Magnetic moments of Gd2PtAl12 (P4/nbm)

The starting structure is that of Pr2PdGa12 (P4/nbm), with Pr replaced by Gd, Ga replaced by Al, and Pd replaced by Pt.

VASP relaxed the atoms and the lattice in PBE+U, with PBE PAW potentials (Al, Gd, Pt), a 520 eV cutoff, Gaussian smearing of 0.1 eV, U = 6 eV on Gd f and 5×5×2 k-points along the computed cell's own vectors. The spins are collinear and spin–orbit coupling is left out, so no moment has an orbital part. An atom's moment is the part within a sphere round it, so the atoms' moments needn't add up to the cell's. In a test, a search of spin orders like the one below ended with antiparallel spins for three in four known antiferromagnets, and with parallel ones for seven in eight ferromagnets.

Computing times, on virtual CPUs of a shared server
Method | k-points | Work | Runs | Total CPU time
PBE+U (VASP) | 5×5×2 | 1 cell of 30 atoms, relaxed | 6 | 15 h
A total includes any relaxation, mostly from another method's geometry, and further runs for band edges, spin states, other properties or references, whose cells and meshes can differ.

The PBE+U formation energy is against the pure elements, each relaxed by the same method, and has no fitted corrections. In a test on known compounds, such values lay typically 0.05 eV per atom from measured enthalpies, and over 0.18 in one case of ten. It doesn't show whether the crystal is stable against other compounds.

The crystal is tetragonal (P4/nbm). Its 30-atom cell in JSON:
{"lattice_angstrom": [[5.9905, 0.0, 0.0], [0.0, 5.9905, 0.0], [0.0, 0.0, 16.2715]], "species": ["Al", "Al", "Al", "Al", "Al", "Al", "Al", "Al", "Al", "Al", "Al", "Al", "Al", "Al", "Al", "Al", "Al", "Al", "Al", "Al", "Al", "Al", "Al", "Al", "Gd", "Gd", "Gd", "Gd", "Pt", "Pt"], "fractional": [[0.0, 0.0, 0.1875], [0.5, 0.5, 0.1875], [0.5, 0.5, 0.8125], [0.0, 0.0, 0.8125], [0.0, 0.0, 0.3416], [0.5, 0.5, 0.3416], [0.5, 0.5, 0.6584], [0.0, 0.0, 0.6584], [0.2503, 0.7503, 0.9123], [0.7503, 0.7497, 0.9123], [0.2497, 0.2503, 0.9123], [0.7497, 0.2497, 0.9123], [0.2497, 0.7497, 0.0877], [0.7497, 0.7503, 0.0877], [0.2503, 0.2497, 0.0877], [0.7503, 0.2503, 0.0877], [0.3324, 0.8324, 0.4314], [0.8324, 0.6676, 0.4314], [0.1676, 0.3324, 0.4314], [0.6676, 0.1676, 0.4314], [0.1676, 0.6676, 0.5686], [0.6676, 0.8324, 0.5686], [0.3324, 0.1676, 0.5686], [0.8324, 0.3324, 0.5686], [0.5, 0.0, 0.252], [0.0, 0.5, 0.252], [0.0, 0.5, 0.748], [0.5, 0.0, 0.748], [0.5, 0.0, 0.0], [0.0, 0.5, 0.0]]}

Spin moments in μB, in the same order of atoms:
PBE+U: 0.00 0.00 0.00 0.00 0.00 0.00 0.00 0.00 0.00 0.00 0.00 0.00 0.00 0.00 0.00 0.00 0.00 0.00 0.00 0.00 0.00 0.00 0.00 0.00 6.93 −6.93 6.93 −6.93 0.00 0.00

Net spin moment of the 30-atom cell: PBE+U gives 0.00 μB
Formation energy: PBE+U gives −0.373 eV/atom
Volume: PBE+U gives 19.46 Å³ per atom

In PBE+U the state given has antiparallel spins that cancel, and no gap or one of under 0.1 eV. Its spins started with sizes of 7 μB on Gd. The crystal was first relaxed from a start with parallel spins, and two other patterns of signs were then tried at that geometry. The lower lay 5 meV per atom of Gd below the first state, so it was relaxed in its turn and is the one given. The first had parallel spins, with a net moment of 28.27 μB for this cell. So small a difference leaves the true order open. The relaxation kept the symmetry of the atoms and their starting spins. Any distortions of under 0.02 Å were then averaged out.